Relaxed structures: LaInAl

One point defect at a time was put into LaInAl: In-on-Al antisite (next to 6 In and 3 La); In vacancy; Al interstitial. The perfect cell has 27 atoms. Its lattice was held, and the atoms relaxed.

LaInAl (P31m), relaxed in r2SCAN:
{"group": "P31m", "cell": {"a": 7.738, "c": 4.568}, "sites": [["Al", "1a", 0, 0, 0.9988], ["Al", "2b", "1/3", "2/3", 0.5005], ["In", "3c", 0, 0.2532, 0.4996], ["La", "3c", 0, 0.5989, 0.0005]]}

LaInAl (P31m), relaxed in PBEsol:
{"group": "P31m", "cell": {"a": 7.654, "c": 4.492}, "sites": [["Al", "1a", 0, 0, 0.0008], ["Al", "2b", "1/3", "2/3", 0.4996], ["In", "3c", 0, 0.7466, 0.5004], ["La", "3c", 0, 0.4015, 0.9996]]}

A neutral In-on-Al antisite (next to 6 In and 3 La) in LaInAl (P31m), 27-atom cell, relaxed in r2SCAN:
{"group": "R3m", "cell": {"a": 13.402, "c": 13.703}, "sites": [["Al", "3a", 0, 0, 0.3334], ["Al", "3a", 0, 0, 0.6674], ["Al", "18c", 0, 0.3335, 0.8331], ["In", "3a", 0, 0, 0.0011], ["In", "9b", 0.084, 0.1679, 0.499], ["In", "9b", 0.0861, 0.1721, 0.8301], ["In", "9b", 0.0864, 0.1728, 0.1717], ["La", "9b", 0.1975, 0.395, 0.6655], ["La", "9b", 0.1992, 0.3983, 0.0003], ["La", "9b", 0.2003, 0.4006, 0.3332]]}

A neutral In-on-Al antisite (next to 6 In and 3 La) in LaInAl (P31m), 27-atom cell, relaxed in PBEsol:
{"group": "R3m", "cell": {"a": 13.257, "c": 13.475}, "sites": [["Al", "3a", 0, 0, 0.3334], ["Al", "3a", 0, 0, 0.6666], ["Al", "18c", 0, 0.3331, 0.4998], ["In", "3a", 0, 0, 0.0011], ["In", "9b", 0.0841, 0.1683, 0.4988], ["In", "9b", 0.0858, 0.1716, 0.8302], ["In", "9b", 0.0862, 0.1725, 0.1716], ["La", "9b", 0.1973, 0.3946, 0.6659], ["La", "9b", 0.199, 0.398, 0.0003], ["La", "9b", 0.2002, 0.4003, 0.3332]]}

A neutral In vacancy in LaInAl (P31m), 27-atom cell, relaxed in r2SCAN:
26
Lattice="3.8688 -6.701 -4.5677 -7.7376 0 -4.5677 3.8688 6.701 -4.5677" pbc="T T T"
Al 0.052 0 -13.612
Al 0.046 0 -9.161
La 3.214 0 -9.218
La -1.584 -2.659 -9.14
La -1.584 2.659 -9.14
Al 3.862 -2.233 -6.886
In 0.98 -1.673 -6.865
In 5.811 0 -6.886
In 0.98 1.673 -6.865
Al 3.862 2.233 -6.886
In -2.884 -4.963 -6.848
Al -0.036 -4.388 -6.838
Al -3.924 -2.213 -6.827
In -1.975 0 -6.825
Al -3.924 2.213 -6.827
Al -0.036 4.388 -6.838
In -2.884 4.963 -6.848
Al 0.031 0 -4.656
La 2.315 -3.987 -4.579
La 3.157 0 -4.593
La 2.315 3.987 -4.579
La -1.604 -2.679 -4.542
La -4.541 0 -4.457
La -1.604 2.679 -4.542
In 0.956 -1.665 -2.273
In 0.956 1.665 -2.273

A neutral In vacancy in LaInAl (P31m), 27-atom cell, relaxed in PBEsol:
26
Lattice="3.8271 -6.6287 -4.4916 -7.6541 0 -4.4916 3.8271 6.6287 -4.4916" pbc="T T T"
Al 0.023 0 -13.431
La 3.185 0 -9.061
La -1.566 -2.626 -8.986
Al 0.052 0 -9.012
La -1.566 2.626 -8.986
Al 3.823 -2.2 -6.768
In 5.748 0 -6.765
Al 3.823 2.2 -6.768
In -2.85 -4.919 -6.747
Al -0.016 -4.356 -6.731
Al -3.878 -2.191 -6.712
In 0.972 -1.644 -6.74
In -1.948 0 -6.713
In 0.972 1.644 -6.74
Al -3.878 2.191 -6.712
Al -0.016 4.356 -6.731
In -2.85 4.919 -6.747
La 2.29 -3.934 -4.5
La -1.582 -2.668 -4.475
Al 0.005 0 -4.523
La 3.111 0 -4.508
La -1.582 2.668 -4.475
La 2.29 3.934 -4.5
La -4.5 0 -4.396
In 0.938 -1.658 -2.233
In 0.938 1.658 -2.233

A neutral Al interstitial in LaInAl (P31m), 27-atom cell, relaxed in r2SCAN:
28
Lattice="3.8688 -6.701 -4.5677 -7.7376 0 -4.5677 3.8688 6.701 -4.5677" pbc="T T T"
In 0.107 -0.152 -11.109
La -1.324 -2.48 -9.199
La 2.838 -0.076 -9.199
La -1.342 2.359 -9.191
Al 0.055 -0.061 -8.14
In -2.523 -4.522 -6.968
In 5.207 -0.06 -6.968
Al -2.498 4.36 -6.99
Al -3.795 -2.269 -6.852
Al -3.763 2.199 -6.855
Al 3.892 2.169 -6.852
Al 0.006 4.375 -6.855
Al 0.067 -4.501 -6.832
Al 3.893 -2.292 -6.832
In 1.246 -2.125 -6.789
In -2.336 -0.051 -6.8
In 1.241 2.015 -6.8
Al 0.05 -0.053 -5.428
La 2.613 -4.492 -4.59
La -5.067 -0.08 -4.577
La 2.631 4.365 -4.577
La -1.373 -2.516 -4.492
La 2.895 -0.052 -4.492
La -1.377 2.419 -4.51
Al 0.051 -0.054 -2.663
In 1.324 -2.259 -2.246
In -2.495 -0.073 -2.24
In 1.34 2.141 -2.24

A neutral Al interstitial in LaInAl (P31m), 27-atom cell, relaxed in PBEsol:
28
Lattice="3.8271 -6.6287 -4.4916 -7.6541 0 -4.4916 3.8271 6.6287 -4.4916" pbc="T T T"
In 0.107 -0.151 -10.97
La -1.303 -2.446 -9.05
La 2.799 -0.078 -9.049
La -1.322 2.323 -9.048
Al 0.054 -0.06 -8.016
In -2.493 -4.472 -6.851
In 5.148 -0.06 -6.851
Al -2.47 4.311 -6.888
Al 0.071 -4.444 -6.705
Al 3.842 -2.267 -6.705
Al -3.747 -2.237 -6.739
In 1.224 -2.087 -6.652
In -2.297 -0.049 -6.666
In 1.22 1.981 -6.666
Al 3.84 2.143 -6.739
Al -3.719 2.167 -6.74
Al 0.012 4.321 -6.739
Al 0.047 -0.048 -5.242
La 2.601 -4.472 -4.529
La -5.038 -0.078 -4.521
La 2.615 4.342 -4.521
La -1.367 -2.502 -4.419
La 2.879 -0.051 -4.419
La -1.373 2.412 -4.435
Al 0.051 -0.055 -2.487
In 1.322 -2.256 -2.267
In -2.49 -0.072 -2.26
In 1.336 2.137 -2.26
